Tetragonal Pb8SeS3Te4 from first principles

Pb8SeS3Te4 was derived from Pb2SeTe (P4/mmm; itself made from PbTe by substitution) by replacing 75% of the Se by S in an ordered pattern.

How was it computed?
Our DFT code relaxed the cell in r2SCAN, with our DFT code's soft PAW datasets, plane waves to 500 eV, Gaussian smearing of 0.02 eV. That geometry also served for the hybrid HSE06 (VASP). A copy was also relaxed with PBEsol (our DFT code).

Computing times, on virtual CPUs of a shared Intel Xeon (Granite Rapids) server
Method | k-points | One run
r2SCAN (our DFT code) | 4×4×4 | 2.1 min on 2 CPUs
r2SCAN (GPAW) | 4×4×4 | not given
PBEsol (our DFT code) | 4×4×4 | 2.6 min on 1 CPU
HSE06 (VASP) | 2×2×2 | not given
One run is the wall time to compute the 16-atom cell from scratch, at fixed geometry with those k-points, plus any analysis of its bands, orbitals and charges, which differs between methods.

A machine-learned potential finds that this structure, once disturbed, distorts and gains at least 26 meV per atom. Spin-orbit coupling is left out of the properties listed below, though the crystal holds Pb and Te. The formation energy's elemental references include the S8 molecule.

Where are the atoms?
The crystal is tetragonal (I4/mmm). Its primitive cell in POSCAR format:
Pb8SeS3Te4
1.0
0 8.9218 0
-8.9218 0 0
4.4609 4.4609 6.3121
S Se Te Pb
3 1 4 8
Direct
0 0 0.5
0 0.5 0.5
0.5 0.5 0.5
0.5 0 0.5
0 0 0
0 0.5 0
0.5 0 0
0.5 0.5 0
0.7517 0.2517 0.5
0.7517 0.7483 0.5
0.2483 0.2517 0.5
0.2483 0.7483 0.5
0.25 0.75 0
0.2429 0.2571 0.0142
0.7571 0.7429 0.9858
0.75 0.25 0

What does the calculation predict?
Property | Method and value
Band gap (eV) | r2SCAN gives 0.31, HSE06 gives 0.51, PBEsol gives 0.00
Formation energy (eV/atom) | r2SCAN gives −0.525, PBEsol gives −0.392
Volume per atom (Å³) | r2SCAN gives 31.40, PBEsol gives 30.15
Harmonic-mean electron mass (m_e) | r2SCAN gives 0.181

In r2SCAN the gap is direct in this ordered cell; the valence edge is mainly Te p and Pb s; the conduction edge is mainly Pb p.

What is known of its stability?
The polar vibrations of monochalcogenides of Ge, Sn or Pb are sensitive to the pseudopotential, the basis and, with a narrow gap or none, the k-mesh. Under one functional, two programs can differ on them by tens of cm⁻¹, and even on whether the cell is stable, so a difference between methods needn't come from the functional. At 0 K, PBEsol finds it unstable, with imaginary vibration at the zone centre (down to 70i cm⁻¹).